Relaxed structures: Na3As

A uniaxial stress strained Na3As along [110]. Positive strain is tensile. The atoms and the rest of the lattice relaxed, so that the only stress is the imposed one.

Na3As (Fm-3m), relaxed in PBEsol (VASP):
{"group": "Fm-3m", "cell": {"a": 7.073}, "sites": [["As", "4a", 0, 0, 0], ["Na", "4b", 0, 0, 0.5], ["Na", "8c", 0.25, 0.25, 0.25]]}

Na3As (Fm-3m), relaxed in PBE+D3 (GPAW):
{"group": "Fm-3m", "cell": {"a": 7.04}, "sites": [["As", "4a", 0, 0, 0], ["Na", "4b", 0, 0, 0.5], ["Na", "8c", 0.25, 0.25, 0.25]]}

Na3As (Fm-3m), relaxed in r2SCAN (GPAW):
{"group": "Fm-3m", "cell": {"a": 7.082}, "sites": [["As", "4a", 0, 0, 0], ["Na", "4b", 0, 0, 0.5], ["Na", "8c", 0.25, 0.25, 0.25]]}

Na3As (Fm-3m), relaxed in optB88-vdW (SIESTA):
{"group": "Fm-3m", "cell": {"a": 7.12}, "sites": [["As", "4a", 0, 0, 0], ["Na", "4b", 0, 0, 0.5], ["Na", "8c", 0.25, 0.25, 0.25]]}

Na3As (Fm-3m), -0.5% uniaxial strain along [110], relaxed in PBEsol (VASP):
{"group": "Immm", "cell": {"a": 4.976, "b": 4.989, "c": 7.113}, "sites": [["As", "2a", 0, 0, 0], ["Na", "2c", 0, 0, 0.5], ["Na", "4j", 0, 0.5, 0.2502]]}

Na3As (Fm-3m), -0.5% uniaxial strain along [110], relaxed in optB88-vdW (SIESTA):
{"group": "Immm", "cell": {"a": 5.009, "b": 5.026, "c": 7.154}, "sites": [["As", "2a", 0, 0, 0], ["Na", "2c", 0, 0, 0.5], ["Na", "4j", 0, 0.5, 0.2503]]}

Na3As (Fm-3m), -1% uniaxial strain along [110], relaxed in PBEsol (VASP):
{"group": "Immm", "cell": {"a": 4.951, "b": 4.978, "c": 7.153}, "sites": [["As", "2a", 0, 0, 0], ["Na", "2c", 0, 0, 0.5], ["Na", "4j", 0, 0.5, 0.2504]]}

Na3As (Fm-3m), -1.5% uniaxial strain along [110], relaxed in PBEsol (VASP):
{"group": "Immm", "cell": {"a": 4.926, "b": 4.966, "c": 7.193}, "sites": [["As", "2a", 0, 0, 0], ["Na", "2c", 0, 0, 0.5], ["Na", "4j", 0, 0.5, 0.2506]]}

Na3As (Fm-3m), -1.5% uniaxial strain along [110], relaxed in PBE+D3 (GPAW):
{"group": "Immm", "cell": {"a": 4.904, "b": 4.933, "c": 7.18}, "sites": [["As", "2a", 0, 0, 0], ["Na", "2c", 0, 0, 0.5], ["Na", "4j", 0, 0.5, 0.2504]]}

Na3As (Fm-3m), -1.5% uniaxial strain along [110], relaxed in r2SCAN (GPAW):
{"group": "Immm", "cell": {"a": 4.932, "b": 4.975, "c": 7.193}, "sites": [["As", "2a", 0, 0, 0], ["Na", "2c", 0, 0, 0.5], ["Na", "4j", 0, 0.5, 0.2507]]}

Na3As (Fm-3m), -1.5% uniaxial strain along [110], relaxed in optB88-vdW (SIESTA):
{"group": "Immm", "cell": {"a": 4.959, "b": 5.007, "c": 7.224}, "sites": [["As", "2a", 0, 0, 0], ["Na", "2c", 0, 0, 0.5], ["Na", "4j", 0, 0.5, 0.2508]]}

Na3As (Fm-3m), -1.5% uniaxial strain along [110], other dimensions held, relaxed in PBEsol (VASP):
{"group": "Immm", "cell": {"a": 4.926, "b": 5.001, "c": 7.073}, "sites": [["As", "2a", 0, 0, 0], ["Na", "2c", 0, 0, 0.5], ["Na", "4j", 0, 0.5, 0.251]]}

Na3As (Fm-3m), -1.5% uniaxial strain along [110], other dimensions held, relaxed in optB88-vdW (SIESTA):
{"group": "Immm", "cell": {"a": 4.959, "b": 5.035, "c": 7.12}, "sites": [["As", "2a", 0, 0, 0], ["Na", "2c", 0, 0, 0.5], ["Na", "4j", 0, 0.5, 0.2511]]}
